Relaxed structures: PdNi

The amount of Al in PdNi was varied, by putting it in place of one Ni atom in cells of 32, 16 and 8 atoms. In each cell the atoms and the lattice relaxed.

PdNi (R-3m), spin-polarized, relaxed in RPBE (Quantum ESPRESSO):
{"group": "R-3m", "cell": {"a": 2.726, "c": 12.841}, "sites": [["Ni", "3b", 0, 0, 0.5], ["Pd", "3a", 0, 0, 0]]}

Al substituting for Ni in PdNi (R-3m), 6.25% Al, spin-polarized, relaxed in LDA (VASP):
{"group": "R-3m", "cell": {"a": 10.547, "c": 12.388}, "sites": [["Al", "3a", 0, 0, 0], ["Ni", "9e", 0, 0.5, 0], ["Ni", "18f", 0, 0.2561, 0], ["Ni", "18h", 0.0825, 0.1651, 0.6673], ["Pd", "3b", 0, 0, 0.5], ["Pd", "9d", 0, 0.5, 0.5], ["Pd", "18g", 0, 0.2492, 0.5], ["Pd", "18h", 0.0838, 0.1677, 0.1646]]}

Al substituting for Ni in PdNi (R-3m), 12.5% Al, spin-polarized, relaxed in LDA (VASP):
{"group": "R-3m", "cell": {"a": 5.279, "c": 24.831}, "sites": [["Al", "3b", 0, 0, 0.5], ["Ni", "3a", 0, 0, 0], ["Ni", "9d", 0, 0.5, 0.5], ["Ni", "9e", 0, 0.5, 0], ["Pd", "6c", 0, 0, 0.25], ["Pd", "18h", 0.0008, 0.5004, 0.7501]]}

Al substituting for Ni in PdNi (R-3m), 25% Al, spin-polarized, relaxed in LDA (VASP):
{"group": "R-3m", "cell": {"a": 5.302, "c": 12.443}, "sites": [["Al", "3b", 0, 0, 0.5], ["Ni", "9d", 0, 0.5, 0.5], ["Pd", "3a", 0, 0, 0], ["Pd", "9e", 0, 0.5, 0]]}

Al substituting for Ni in PdNi (R-3m), 25% Al, spin-polarized, relaxed in RPBE (Quantum ESPRESSO):
{"group": "R-3m", "cell": {"a": 5.487, "c": 12.825}, "sites": [["Al", "3b", 0, 0, 0.5], ["Ni", "9d", 0, 0.5, 0.5], ["Pd", "3a", 0, 0, 0], ["Pd", "9e", 0, 0.5, 0]]}
